Magnetic moments of CdCoCr4O8 (F-43m)

The starting structure is that of MgFeCr4O8 (F-43m), with Fe replaced by Co, and Mg replaced by Cd.

Method
VASP relaxed the atoms and the lattice in PBE+U, with PBE PAW potentials (O, Cr_pv, Co, Cd), a 520 eV cutoff, Gaussian smearing of 0.05 eV, U = 3.7 eV on Cr d, U = 3.32 eV on Co d and 5×5×5 k-points along the computed cell's own vectors. r2SCAN was run once at that geometry, with no U, from the same starting spins. Its potential for Cr has the 3p shell in the core. The spins are collinear and spin–orbit coupling is left out, so no moment has an orbital part. An atom's moment is the part within a sphere round it, so the atoms' moments needn't add up to the cell's. In a test, such moments on V to Ni lay typically 0.2 to 0.4 μB from measured ordered moments. In a test, a search of spin orders like the one below ended with antiparallel spins for three in four known antiferromagnets, and with parallel ones for seven in eight ferromagnets.

Computing times, on virtual CPUs of a shared Intel Xeon server
Method | k-points | Work | Runs | Total CPU time
PBE+U (VASP) | 5×5×5 | 1 cell of 14 atoms, relaxed | 6 | 33 min
r2SCAN (VASP) | 5×5×5 | 1 cell of 14 atoms, fixed geometry | 1 | 9.7 min
A total includes any relaxation, mostly from another method's geometry, and further runs for band edges, spin states, other properties or references, whose cells and meshes can differ.

The PBE+U formation energy is against the pure elements, each relaxed by the same method but with no U on Cr or Co. It includes the fitted corrections of Wang et al. (2021) that the Materials Project uses: −0.687 eV for each O, −1.999 eV for each Cr and −1.638 eV for each Co. In a test on known compounds, such values lay typically 0.05 eV per atom from measured enthalpies, and over 0.18 in one case of ten. It doesn't show whether the crystal is stable against other compounds.

Results
Property | Method and value
Net spin moment of the 14-atom cell | PBE+U gives 9.00 μB, r2SCAN gives 9.00 μB
Formation energy | PBE+U gives −2.125 eV/atom
Volume | PBE+U gives 11.46 Å³ per atom

In PBE+U the state given has antiparallel spins that don't cancel, and a gap at the computed k-points. Its spins started with sizes of 4 μB on Cr and 4 μB on Co. The crystal was first relaxed from a start with parallel spins, and two other patterns of signs were then tried at that geometry. The lower lay 17 meV per atom of Co or Cr below the first state, so it was relaxed in its turn and is the one given. The first had parallel spins, with a net moment of 15.00 μB for this cell. An order that wasn't tried may lie lower. The relaxation kept the symmetry of the atoms and their starting spins. Any distortions of under 0.02 Å were then averaged out.

Structure
The crystal is cubic, F-43m (No. 216), with a = 8.626 Å. These and the sites are of the conventional cell, and the computed one has 14 atoms.

Element | Site | Position | Spin moment in PBE+U (μB) | Spin moment in r2SCAN (μB)
O | 16e | 0.1433, 0.1433, 0.8567 | −0.05 | −0.02
O | 16e | 0.1133, 0.1133, 0.3867 | −0.07 | −0.06
Cr | 16e | 0.1249, 0.1249, 0.6249 | 2.97 | 2.91
Co | 4c | 1/4, 1/4, 1/4 | −2.68 | −2.61
Cd | 4a | 0, 0, 0 | 0.02 | 0.02